Relaxed structures: ZrTi2Zn3

In ZrTi2Zn3, every Ti atom was replaced by Mn, Hf or Ta. Each began in the structure of ZrTi2Zn3, and the atoms and the lattice relaxed within its symmetry.

ZrTi2Zn3 (P4/mmm), relaxed in PBEsol (GPAW):
{"group": "P4/mmm", "cell": {"a": 3.153, "c": 9.549}, "sites": [["Ti", "2g", 0, 0, 0.3412], ["Zn", "1d", 0.5, 0.5, 0.5], ["Zn", "2h", 0.5, 0.5, 0.1868], ["Zr", "1a", 0, 0, 0]]}

ZrHf2Zn3 (P4/mmm), held on the lattice of ZrTi2Zn3, relaxed in PBEsol (GPAW):
{"group": "P4/mmm", "cell": {"a": 3.16, "c": 9.508}, "sites": [["Hf", "2g", 0, 0, 0.3341], ["Zn", "1d", 0.5, 0.5, 0.5], ["Zn", "2h", 0.5, 0.5, 0.1702], ["Zr", "1a", 0, 0, 0]]}
